Crystal record: Mg2Cd2Se3Te (Pmm2)

The starting structure is that of CdSe (F-43m), with 1/4 of the Se replaced by Te and 1/2 of the Cd replaced by Mg in one ordered arrangement.

Method
VASP relaxed the cell in PBE, with PBE PAW potentials (Mg, Se, Cd, Te), a 450 eV cutoff, Gaussian smearing of 0.02 eV. That geometry also served for the hybrid HSE06@PBE (GPAW). A copy was also relaxed with the machine-learned potential SevenNet-l3i5.

Computing times, on virtual CPUs of a shared server
Method | k-points | One run
PBE (VASP) | 6×3×4 | not given
GLLB-SC (GPAW) | 6×3×4 | 1.8 min on 2 CPUs
HSE06@PBE (GPAW) | 3×2×2 | 93 s on 2 CPUs
SevenNet-l3i5 | n/a | under 1 s on 1 CPU
One run is the wall time to compute the 8-atom cell from scratch, at fixed geometry with those k-points, plus any analysis of its bands, orbitals and charges, which differs between methods.

Spin-orbit coupling is left out of the properties listed below, though the crystal holds Te.

Structure
data_Mg2Cd2Se3Te
_symmetry_space_group_name_H-M 'Pmm2'
_symmetry_Int_Tables_number 25
_cell_length_a 4.404
_cell_length_b 8.827
_cell_length_c 6.161
_cell_angle_alpha 90
_cell_angle_beta 90
_cell_angle_gamma 90
loop_
_atom_site_label
_atom_site_fract_x
_atom_site_fract_y
_atom_site_fract_z
Mg1 0.5 0.2355 0.4892
Se1 0.5 0 0.74
Se2 0 0.2417 0.2614
Cd1 0 0 0.9924
Cd2 0 0.5 0.0263
Te1 0.5 0.5 0.7401

Mg has 3 Se at 2.59 to 2.61 and 1 Te at 2.80 Å.

Stability
At 0 K, PBE finds no imaginary vibration at the zone centre.

Properties
Property | PBE | HSE06@PBE | SevenNet-l3i5
Band gap (eV) | 1.01 | 1.73 | n/a
Formation energy (eV/atom) | −0.859 | n/a | −0.857
Volume per atom (Å³) | 29.94 | n/a | 30.03
Bulk modulus (GPa) | 42 | n/a | 41
Harmonic-mean electron mass (m_e) | 0.128 | n/a | n/a

In PBE the gap is nearly direct; the valence edge is mainly Te p.